Relaxed structures: CaZn2As2

In CaZn2As2, one Zn atom in 12 was replaced by Mg, Al or Sb. All runs used one cell of 30 atoms, in which the atoms and the lattice relaxed.

Mg substituting for Zn in CaZn2As2 (P-3m1), 1 in 12, relaxed in r2SCAN (VASP):
{"group": "P31m", "cell": {"a": 7.213, "c": 14.016}, "sites": [["As", "1a", 0, 0, 0.3741], ["As", "1a", 0, 0, 0.8696], ["As", "2b", "1/3", "2/3", 0.3702], ["As", "2b", "1/3", "2/3", 0.8697], ["As", "3c", 0, 0.66, 0.1287], ["As", "3c", 0, 0.6667, 0.6302], ["Ca", "3c", 0, 0.3335, 0.9989], ["Ca", "3c", 0, 0.3346, 0.5008], ["Mg", "1a", 0, 0, 0.1882], ["Zn", "1a", 0, 0, 0.6843], ["Zn", "2b", "1/3", "2/3", 0.1835], ["Zn", "2b", "1/3", "2/3", 0.6847], ["Zn", "3c", 0, 0.6649, 0.3154], ["Zn", "3c", 0, 0.6667, 0.8152]]}

Mg substituting for Zn in CaZn2As2 (P-3m1), 1 in 12, relaxed in PBE (GPAW):
{"group": "P31m", "cell": {"a": 7.282, "c": 14.089}, "sites": [["As", "1a", 0, 0, 0.375], ["As", "1a", 0, 0, 0.8704], ["As", "2b", "1/3", "2/3", 0.3709], ["As", "2b", "1/3", "2/3", 0.8705], ["As", "3c", 0, 0.6599, 0.1278], ["As", "3c", 0, 0.6668, 0.6294], ["Ca", "3c", 0, 0.3335, 0.999], ["Ca", "3c", 0, 0.3347, 0.5007], ["Mg", "1a", 0, 0, 0.1879], ["Zn", "1a", 0, 0, 0.6843], ["Zn", "2b", "1/3", "2/3", 0.1838], ["Zn", "2b", "1/3", "2/3", 0.6847], ["Zn", "3c", 0, 0.6651, 0.3154], ["Zn", "3c", 0, 0.6667, 0.8153]]}

Al substituting for Zn in CaZn2As2 (P-3m1), 1 in 12, relaxed in r2SCAN (VASP):
{"group": "P31m", "cell": {"a": 7.25, "c": 13.85}, "sites": [["Al", "1a", 0, 0, 0.1872], ["As", "1a", 0, 0, 0.3668], ["As", "1a", 0, 0, 0.871], ["As", "2b", "1/3", "2/3", 0.37], ["As", "2b", "1/3", "2/3", 0.8685], ["As", "3c", 0, 0.6678, 0.6295], ["As", "3c", 0, 0.6737, 0.1312], ["Ca", "3c", 0, 0.335, 0.5015], ["Ca", "3c", 0, 0.3382, 0.9966], ["Zn", "1a", 0, 0, 0.6842], ["Zn", "2b", "1/3", "2/3", 0.1846], ["Zn", "2b", "1/3", "2/3", 0.6819], ["Zn", "3c", 0, 0.6614, 0.319], ["Zn", "3c", 0, 0.6683, 0.8158]]}

Al substituting for Zn in CaZn2As2 (P-3m1), 1 in 12, relaxed in PBE (GPAW):
{"group": "P31m", "cell": {"a": 7.326, "c": 13.946}, "sites": [["Al", "1a", 0, 0, 0.1867], ["As", "1a", 0, 0, 0.3673], ["As", "1a", 0, 0, 0.8714], ["As", "2b", "1/3", "2/3", 0.3711], ["As", "2b", "1/3", "2/3", 0.8693], ["As", "3c", 0, 0.6676, 0.6288], ["As", "3c", 0, 0.6732, 0.1302], ["Ca", "3c", 0, 0.3349, 0.5017], ["Ca", "3c", 0, 0.3375, 0.9961], ["Zn", "1a", 0, 0, 0.6836], ["Zn", "2b", "1/3", "2/3", 0.1848], ["Zn", "2b", "1/3", "2/3", 0.682], ["Zn", "3c", 0, 0.6613, 0.3194], ["Zn", "3c", 0, 0.668, 0.8159]]}

Sb substituting for Zn in CaZn2As2 (P-3m1), 1 in 12, relaxed in r2SCAN (VASP):
{"group": "P31m", "cell": {"a": 7.245, "c": 14.274}, "sites": [["As", "1a", 0, 0, 0.1388], ["As", "1a", 0, 0, 0.613], ["As", "2b", "1/3", "2/3", 0.1324], ["As", "2b", "1/3", "2/3", 0.6272], ["As", "3c", 0, 0.3353, 0.3687], ["As", "3c", 0, 0.3706, 0.8732], ["Ca", "3c", 0, 0.667, 0.4954], ["Ca", "3c", 0, 0.6775, 0.009], ["Sb", "1a", 0, 0, 0.8369], ["Zn", "1a", 0, 0, 0.3199], ["Zn", "2b", "1/3", "2/3", 0.3152], ["Zn", "2b", "1/3", "2/3", 0.8066], ["Zn", "3c", 0, 0.3287, 0.6755], ["Zn", "3c", 0, 0.3366, 0.1877]]}

Sb substituting for Zn in CaZn2As2 (P-3m1), 1 in 12, relaxed in PBE (GPAW):
{"group": "P31m", "cell": {"a": 7.35, "c": 14.272}, "sites": [["As", "1a", 0, 0, 0.1368], ["As", "1a", 0, 0, 0.614], ["As", "2b", "1/3", "2/3", 0.1321], ["As", "2b", "1/3", "2/3", 0.627], ["As", "3c", 0, 0.3346, 0.3694], ["As", "3c", 0, 0.3644, 0.8752], ["Ca", "3c", 0, 0.6664, 0.4941], ["Ca", "3c", 0, 0.6749, 0.0107], ["Sb", "1a", 0, 0, 0.8294], ["Zn", "1a", 0, 0, 0.3201], ["Zn", "2b", "1/3", "2/3", 0.3158], ["Zn", "2b", "1/3", "2/3", 0.8078], ["Zn", "3c", 0, 0.3323, 0.6754], ["Zn", "3c", 0, 0.3359, 0.1867]]}
